Orthorhombic CoNiIn6 from first principles

CoNiIn6 was modelled from CoIn3 (P42/mnm) by replacing 50% of the Co by Ni in an ordered pattern.

The geometry is from r2SCAN (VASP, 450 eV cutoff) under symmetry constraints. Values from PBEsol (VASP) and the machine-learned potential PET-OMat-S follow a separate relaxation.

Computing times, on virtual CPUs of a shared Intel Xeon server
Method | k-points | One run
r2SCAN (VASP) | 5×5×4 | not given
r2SCAN (GPAW) | 5×5×4 | 31 min on 8 CPUs
PBEsol (VASP) | 5×5×4 | not given
PET-OMat-S | n/a | under 1 s on 1 CPU
One run is the wall time to compute the 16-atom cell from scratch, at fixed geometry with those k-points, plus any analysis of its bands, orbitals and charges, which differs between methods.

The properties listed below are for a state with no moment on Co or Ni. The density of states is a broadened average over interpolated bands, and can be 20% or more from the value at the Fermi level itself. A review of the runs doubts the density of states, as the average over energy may be far from the value at the Fermi level itself, and can even change the other way.

The crystal is orthorhombic (Pmn21). Its primitive cell in POSCAR format:
CoNiIn6
1.0
6.8064 0 0
0 6.8076 0
0 0 7.1872
Co Ni In
2 2 12
Direct
0.1494 0.1523 0
0.6494 0.3477 0.5
0.8438 0.8467 0
0.3438 0.6533 0.5
0.0188 0.5069 0
0.9959 0.5046 0.5
0.5188 0.9931 0.5
0.4959 0.9954 0
0.3436 0.3381 0.2626
0.6525 0.6493 0.7448
0.1525 0.8507 0.7552
0.8436 0.1619 0.2374
0.6525 0.6493 0.2552
0.3436 0.3381 0.7374
0.8436 0.1619 0.7626
0.1525 0.8507 0.2448

Property | Method and value
Formation energy (eV/atom) | r2SCAN gives −0.060, PBEsol gives −0.077, PET-OMat-S gives −0.045
Volume per atom (Å³) | r2SCAN gives 20.81, PBEsol gives 20.32, PET-OMat-S gives 21.44
Bulk modulus (GPa) | PET-OMat-S gives 63
Density of states within 0.4 eV of E_F (states/eV per atom) | r2SCAN gives 0.45, PBEsol gives 0.47

It has no band gap in r2SCAN, and the states at the Fermi level are mainly Co d and Ni d. r2SCAN-L in the program VASP has no result, as it failed a test of convergence.

At 0 K, PET-OMat-S finds no imaginary vibration in a supercell of 64 atoms.